Tetragonal BaAl2ZrO6 from first principles

The starting structure is that of LaAlO3 (I4/mcm), with La replaced by equal parts of Ba and Zr in one ordered arrangement.

How was it computed?
Structure relaxed by PBEsol in the program VASP. Also run on that structure: the hybrid HSE06@PBE (GPAW) and r2SCAN (GPAW). Relaxed separately: the machine-learned potential SevenNet-0.

Computing times, on virtual CPUs of a shared server
Method | k-points | One run
PBEsol (VASP) | 6×6×6 | not given
r2SCAN (GPAW) | 6×6×6 | 5.8 min on 4 CPUs
HSE06@PBE (GPAW) | 4×4×4 | 3.5 min on 4 CPUs
SevenNet-0 | n/a | under 1 s on 1 CPU
One run is the wall time to compute the 10-atom cell from scratch, at fixed geometry with those k-points, plus any analysis of its bands, orbitals and charges, which differs between methods.

A machine-learned potential finds that this structure, once disturbed, distorts and gains at least 74 meV per atom.

Where are the atoms?
Tetragonal, I-42m (No. 121), with a = 5.310 Å, c = 7.612 Å
O 8i (0.315, 0.315, 0.210), 4c (0, 1/2, 0)
Al 4d (0, 1/2, 1/4)
Zr 2b (0, 0, 1/2)
Ba 2a (0, 0, 0)

Zr has 4 O at 2.12 Å.

What does the calculation predict?
Property | Method and value
Band gap (eV) | PBEsol gives 2.99, HSE06@PBE gives 4.79, r2SCAN gives 3.42
Formation energy (eV/atom) | PBEsol gives −3.019, SevenNet-0 gives −2.908
Volume per atom (Å³) | PBEsol gives 10.73, SevenNet-0 gives 11.06
Harmonic-mean electron mass (m_e) | PBEsol gives 2.016
Harmonic-mean hole mass (m_e) | PBEsol gives 0.97

In PBEsol the gap is direct; the valence edge is mainly O p; the conduction edge is mainly Zr d and O p.

What is known of its stability?
At 0 K, SevenNet-0 finds it unstable, with imaginary vibration at the zone centre (down to 211i cm⁻¹).